Relaxed structures: Sc2Pb

Films of Sc2Pb with (10-10) faces were cut to different thicknesses. Each has the bulk's composition, and bare surfaces. The in-plane lattice was held at the bulk's, and all atoms relaxed.

The (10-10) surface of Sc2Pb (P63/mmc), 4.4 Å film, relaxed in PBE (Quantum ESPRESSO):
6
Lattice="5.1237 0 0 0 6.2477 0 0 0 15.9584" pbc="T T F"
Pb 0 1.562 6.451
Sc 0 4.686 6.528
Sc 2.562 0 7.979
Sc 2.562 3.124 7.979
Sc 0 1.562 9.43
Pb 0 4.686 9.508

The (10-10) surface of Sc2Pb (P63/mmc), 8.9 Å film, relaxed in PBE (Quantum ESPRESSO):
12
Lattice="5.1237 0 0 0 6.2477 0 0 0 20.396" pbc="T T F"
Pb 0 1.562 6.468
Sc 0 4.686 6.467
Sc 2.562 3.147 7.96
Sc 2.562 6.225 7.96
Sc 0 1.562 9.449
Pb 0 4.686 9.45
Pb 2.562 1.562 10.946
Sc 2.562 4.686 10.947
Sc 0 0.023 12.436
Sc 0 3.101 12.436
Sc 2.562 1.562 13.929
Pb 2.562 4.686 13.928

The (10-10) surface of Sc2Pb (P63/mmc), 13.3 Å film, relaxed in PBE (Quantum ESPRESSO):
18
Lattice="5.1237 0 0 0 6.2477 0 0 0 24.8337" pbc="T T F"
Sc 0 4.686 6.446
Pb 0 1.562 6.478
Sc 2.562 3.147 7.962
Sc 2.562 6.224 7.962
Pb 0 4.686 9.44
Sc 0 1.562 9.458
Pb 2.562 1.562 10.94
Sc 2.562 4.686 10.936
Sc 0 0 12.417
Sc 0 3.124 12.417
Sc 2.562 1.562 13.898
Pb 2.562 4.686 13.894
Pb 0 1.562 15.393
Sc 0 4.686 15.375
Sc 2.562 0.023 16.872
Sc 2.562 3.1 16.872
Sc 0 1.562 18.387
Pb 0 4.686 18.355

The (10-10) surface of Sc2Pb (P63/mmc), 17.8 Å film, relaxed in PBE (Quantum ESPRESSO):
24
Lattice="5.1237 0 0 0 6.2477 0 0 0 29.2713" pbc="T T F"
Sc 0 4.686 6.446
Pb 0 1.562 6.478
Sc 2.562 3.146 7.961
Sc 2.562 6.225 7.961
Pb 0 4.686 9.438
Sc 0 1.562 9.457
Pb 2.562 1.562 10.941
Sc 2.562 4.686 10.931
Sc 0 0.01 12.419
Sc 0 3.114 12.419
Sc 2.562 1.562 13.895
Pb 2.562 4.686 13.896
Pb 0 1.562 15.375
Sc 0 4.686 15.376
Sc 2.562 3.134 16.853
Sc 2.562 6.237 16.853
Sc 0 1.562 18.34
Pb 0 4.686 18.33
Pb 2.562 1.562 19.834
Sc 2.562 4.686 19.815
Sc 0 0.023 21.31
Sc 0 3.101 21.31
Sc 2.562 1.562 22.825
Pb 2.562 4.686 22.794
